Tetragonal TiNbMoSi from first principles

This crystal was derived from TiNbMoGa (P4mm) by replacing Ga by Si.

How was it computed?
r2SCAN: meta-GGA DFT (our DFT code), gave the structure
HSE06: hybrid DFT (our DFT code), relaxed for itself

Computing times, on virtual CPUs of a shared AMD EPYC server
Method | k-points | One run
r2SCAN (our DFT code) | 11×11×6 | 36 s on 1 CPU
r2SCAN+rVV10 (VASP) | 11×11×6 | not given
MS0 (VASP) | 11×11×6 | not given
HSE06 (our DFT code) | 9×9×5 | 62 s on 2 CPUs
PBEsol+DMFT (w2dynamics) | 18×18×10 | not given
One run is the wall time to compute the 4-atom cell from scratch, at fixed geometry with those k-points, plus any analysis of its bands, orbitals and charges, which differs between methods. DMFT's k-points and times are for primitive cells, which can have fewer atoms, and one run covers its bands and all the iterations of its loop.

The plasma energy is the unscreened one, from the bands' slopes on the Fermi surface, which was sampled on a fine grid of its own, and not on the k-mesh. It is not the plasmon's energy, which is shifted by transitions between bands. Among metals that have been measured, Drude fits to optical data mostly come within 10% of such values for simple and noble metals. They are up to about 40% lower for transition metals and their compounds, and lower still for strongly correlated ones. The mean over directions is a root mean square. The resistivity is only the part that phonons cause in a perfect, ordered crystal, by the Boltzmann equation with harmonic phonons and no thermal expansion. In tests, half of 74 compounds measured 1.1 to 2 times r2SCAN's value, or 1.2 to 2.1 times PBEsol's, in part from their defects. A quarter measured more, carbides often several times as much, and a few about a third less than was computed. The mean over directions is the inverse of the mean conductivity, and is near a polycrystal's value. HSE06 tends to make a metal's bands too wide and its moments too large, so a GGA is often nearer to measurement.

What does the calculation predict?
Property | Method and value
Formation energy (eV/atom) | r2SCAN gives −0.397, HSE06 gives −0.434
Volume per atom (Å³) | r2SCAN gives 15.67, HSE06 gives 15.51
Resistivity from phonons at 300 K (mean over directions), in μΩ cm | r2SCAN gives 35.3
Drude plasma energy (mean over directions), in eV | r2SCAN gives 4.30

It has no band gap in r2SCAN. It has none in HSE06 either. Dynamical mean-field theory (PBEsol+DMFT in w2dynamics; U = 3.2 eV and J = 0.53 eV on Mo d; U = 3 eV and J = 0.48 eV on Nb d; U = 3.7 eV and J = 0.57 eV on Ti d) describes the paramagnet at 600 K. Such results depend on U and J. The paramagnet is a Fermi liquid. It has a mass enhancement of 1.1 and no large unscreened d moment.

What is known of its stability?
At 0 K, r2SCAN finds no imaginary vibration in a supercell of 128 atoms.

Where are the atoms?
{"space_group": "P4mm (No. 99)", "abc_angstrom": [3.313, 3.313, 5.71], "angles": [90, 90, 90], "sites": [["Ti", "1a", 0, 0, 0.9884], ["Si", "1b", 0.5, 0.5, 0.7492], ["Nb", "1a", 0, 0, 0.5009], ["Mo", "1b", 0.5, 0.5, 0.2405]]}